Relaxed structures: TiTa2W3

In TiTa2W3, one Ta atom in 8 was replaced by Mo or Hf. All runs used one cell of 24 atoms, in which the atoms and the lattice relaxed.

TiTa2W3 (P4/mmm), relaxed in PBEsol:
{"group": "P4/mmm", "cell": {"a": 3.194, "c": 9.534}, "sites": [["Ta", "2g", 0, 0, 0.3308], ["Ti", "1a", 0, 0, 0], ["W", "1d", 0.5, 0.5, 0.5], ["W", "2h", 0.5, 0.5, 0.1638]]}

TiTa2W3 (P4/mmm), relaxed in r2SCAN+SOC:
{"group": "P4/mmm", "cell": {"a": 3.217, "c": 9.579}, "sites": [["Ta", "2g", 0, 0, 0.3309], ["Ti", "1a", 0, 0, 0], ["W", "1d", 0.5, 0.5, 0.5], ["W", "2h", 0.5, 0.5, 0.1647]]}

TiTa2W3 (P4/mmm), relaxed in HSE06:
{"group": "P4/mmm", "cell": {"a": 3.219, "c": 9.538}, "sites": [["Ta", "2g", 0, 0, 0.3306], ["Ti", "1a", 0, 0, 0], ["W", "1d", 0.5, 0.5, 0.5], ["W", "2h", 0.5, 0.5, 0.1642]]}

TiTa2W3 (P4/mmm), relaxed in HSE12s:
{"group": "P4/mmm", "cell": {"a": 3.219, "c": 9.525}, "sites": [["Ta", "2g", 0, 0, 0.3306], ["Ti", "1a", 0, 0, 0], ["W", "1d", 0.5, 0.5, 0.5], ["W", "2h", 0.5, 0.5, 0.1644]]}

Mo substituting for Ta in TiTa2W3 (P4/mmm), 1 in 8, relaxed in r2SCAN:
{"group": "I4mm", "cell": {"a": 6.41, "c": 19.172}, "sites": [["Mo", "2a", 0, 0, 0.1656], ["Ta", "2a", 0, 0, 0.3349], ["Ta", "2a", 0, 0, 0.6653], ["Ta", "2a", 0, 0, 0.834], ["Ta", "4b", 0, 0.5, 0.1655], ["Ta", "4b", 0, 0.5, 0.3342], ["Ti", "2a", 0, 0, 0.5007], ["Ti", "2a", 0, 0, 0.9994], ["Ti", "4b", 0, 0.5, 0.0002], ["W", "8c", 0.247, 0.247, 0.0832], ["W", "8c", 0.2481, 0.2481, 0.2492], ["W", "8c", 0.25, 0.25, 0.9176]]}

Mo substituting for Ta in TiTa2W3 (P4/mmm), 1 in 8, relaxed in PBEsol:
{"group": "I4mm", "cell": {"a": 6.369, "c": 19.055}, "sites": [["Mo", "2a", 0, 0, 0.1656], ["Ta", "2a", 0, 0, 0.3348], ["Ta", "2a", 0, 0, 0.6653], ["Ta", "2a", 0, 0, 0.8341], ["Ta", "4b", 0, 0.5, 0.1654], ["Ta", "4b", 0, 0.5, 0.3343], ["Ti", "2a", 0, 0, 0.5006], ["Ti", "2a", 0, 0, 0.9997], ["Ti", "4b", 0, 0.5, 0.0002], ["W", "8c", 0.2473, 0.2473, 0.0827], ["W", "8c", 0.2483, 0.2483, 0.2493], ["W", "8c", 0.25, 0.25, 0.918]]}

Mo substituting for Ta in TiTa2W3 (P4/mmm), 1 in 8, relaxed in r2SCAN+SOC:
{"group": "I4mm", "cell": {"a": 6.413, "c": 19.169}, "sites": [["Mo", "2a", 0, 0, 0.1657], ["Ta", "2a", 0, 0, 0.335], ["Ta", "2a", 0, 0, 0.6653], ["Ta", "2a", 0, 0, 0.8339], ["Ta", "4b", 0, 0.5, 0.1655], ["Ta", "4b", 0, 0.5, 0.3342], ["Ti", "2a", 0, 0, 0.5007], ["Ti", "2a", 0, 0, 0.9993], ["Ti", "4b", 0, 0.5, 0.0002], ["W", "8c", 0.2469, 0.2469, 0.0833], ["W", "8c", 0.2481, 0.2481, 0.2492], ["W", "8c", 0.2499, 0.2499, 0.9175]]}

Mo substituting for Ta in TiTa2W3 (P4/mmm), 1 in 8, relaxed in HSE06:
{"group": "I4mm", "cell": {"a": 6.404, "c": 19.145}, "sites": [["Mo", "2a", 0, 0, 0.1656], ["Ta", "2a", 0, 0, 0.3352], ["Ta", "2a", 0, 0, 0.6653], ["Ta", "2a", 0, 0, 0.834], ["Ta", "4b", 0, 0.5, 0.1654], ["Ta", "4b", 0, 0.5, 0.3343], ["Ti", "2a", 0, 0, 0.5009], ["Ti", "2a", 0, 0, 0.999], ["Ti", "4b", 0, 0.5, 0.0002], ["W", "8c", 0.2461, 0.2461, 0.0834], ["W", "8c", 0.2477, 0.2477, 0.2491], ["W", "8c", 0.2499, 0.2499, 0.9176]]}

Mo substituting for Ta in TiTa2W3 (P4/mmm), 1 in 8, relaxed in HSE12s:
{"group": "I4mm", "cell": {"a": 6.403, "c": 19.119}, "sites": [["Mo", "2a", 0, 0, 0.1656], ["Ta", "2a", 0, 0, 0.3353], ["Ta", "2a", 0, 0, 0.6653], ["Ta", "2a", 0, 0, 0.8339], ["Ta", "4b", 0, 0.5, 0.1654], ["Ta", "4b", 0, 0.5, 0.3342], ["Ti", "2a", 0, 0, 0.5009], ["Ti", "2a", 0, 0, 0.9989], ["Ti", "4b", 0, 0.5, 0.0002], ["W", "8c", 0.2458, 0.2458, 0.0836], ["W", "8c", 0.2475, 0.2475, 0.249], ["W", "8c", 0.2499, 0.2499, 0.9174]]}

Hf substituting for Ta in TiTa2W3 (P4/mmm), 1 in 8, relaxed in r2SCAN:
{"group": "I4mm", "cell": {"a": 6.453, "c": 19.171}, "sites": [["Hf", "2a", 0, 0, 0.165], ["Ta", "2a", 0, 0, 0.3343], ["Ta", "2a", 0, 0, 0.6656], ["Ta", "2a", 0, 0, 0.8352], ["Ta", "4b", 0, 0.5, 0.1655], ["Ta", "4b", 0, 0.5, 0.3349], ["Ti", "2a", 0, 0, 0.0005], ["Ti", "2a", 0, 0, 0.4991], ["Ti", "4b", 0, 0.5, 0.4998], ["W", "8c", 0.2461, 0.2461, 0.5811], ["W", "8c", 0.2476, 0.2476, 0.751], ["W", "8c", 0.2499, 0.2499, 0.4178]]}

Hf substituting for Ta in TiTa2W3 (P4/mmm), 1 in 8, relaxed in PBEsol:
{"group": "I4mm", "cell": {"a": 6.407, "c": 19.075}, "sites": [["Hf", "2a", 0, 0, 0.165], ["Ta", "2a", 0, 0, 0.3344], ["Ta", "2a", 0, 0, 0.6656], ["Ta", "2a", 0, 0, 0.8352], ["Ta", "4b", 0, 0.5, 0.1655], ["Ta", "4b", 0, 0.5, 0.3348], ["Ti", "2a", 0, 0, 0.0003], ["Ti", "2a", 0, 0, 0.4993], ["Ti", "4b", 0, 0.5, 0.4999], ["W", "8c", 0.2467, 0.2467, 0.5808], ["W", "8c", 0.2479, 0.2479, 0.7509], ["W", "8c", 0.2499, 0.2499, 0.4182]]}

Hf substituting for Ta in TiTa2W3 (P4/mmm), 1 in 8, relaxed in r2SCAN+SOC:
{"group": "I4mm", "cell": {"a": 6.45, "c": 19.189}, "sites": [["Hf", "2a", 0, 0, 0.165], ["Ta", "2a", 0, 0, 0.3342], ["Ta", "2a", 0, 0, 0.6657], ["Ta", "2a", 0, 0, 0.8352], ["Ta", "4b", 0, 0.5, 0.1655], ["Ta", "4b", 0, 0.5, 0.3348], ["Ti", "2a", 0, 0, 0.0005], ["Ti", "2a", 0, 0, 0.4992], ["Ti", "4b", 0, 0.5, 0.4999], ["W", "8c", 0.2461, 0.2461, 0.5811], ["W", "8c", 0.2476, 0.2476, 0.751], ["W", "8c", 0.2499, 0.2499, 0.4178]]}

Hf substituting for Ta in TiTa2W3 (P4/mmm), 1 in 8, relaxed in HSE06:
{"group": "I4mm", "cell": {"a": 6.452, "c": 19.135}, "sites": [["Hf", "2a", 0, 0, 0.1648], ["Ta", "2a", 0, 0, 0.3341], ["Ta", "2a", 0, 0, 0.6656], ["Ta", "2a", 0, 0, 0.8354], ["Ta", "4b", 0, 0.5, 0.1654], ["Ta", "4b", 0, 0.5, 0.335], ["Ti", "2a", 0, 0, 0.0008], ["Ti", "2a", 0, 0, 0.499], ["Ti", "4b", 0, 0.5, 0.4998], ["W", "8c", 0.2455, 0.2455, 0.5807], ["W", "8c", 0.2474, 0.2474, 0.7512], ["W", "8c", 0.2499, 0.2499, 0.4181]]}

Hf substituting for Ta in TiTa2W3 (P4/mmm), 1 in 8, relaxed in HSE12s:
{"group": "I4mm", "cell": {"a": 6.45, "c": 19.114}, "sites": [["Hf", "2a", 0, 0, 0.1648], ["Ta", "2a", 0, 0, 0.3341], ["Ta", "2a", 0, 0, 0.6656], ["Ta", "2a", 0, 0, 0.8355], ["Ta", "4b", 0, 0.5, 0.1654], ["Ta", "4b", 0, 0.5, 0.335], ["Ti", "2a", 0, 0, 0.0008], ["Ti", "2a", 0, 0, 0.4989], ["Ti", "4b", 0, 0.5, 0.4998], ["W", "8c", 0.2453, 0.2453, 0.5807], ["W", "8c", 0.2473, 0.2473, 0.7512], ["W", "8c", 0.25, 0.25, 0.418]]}
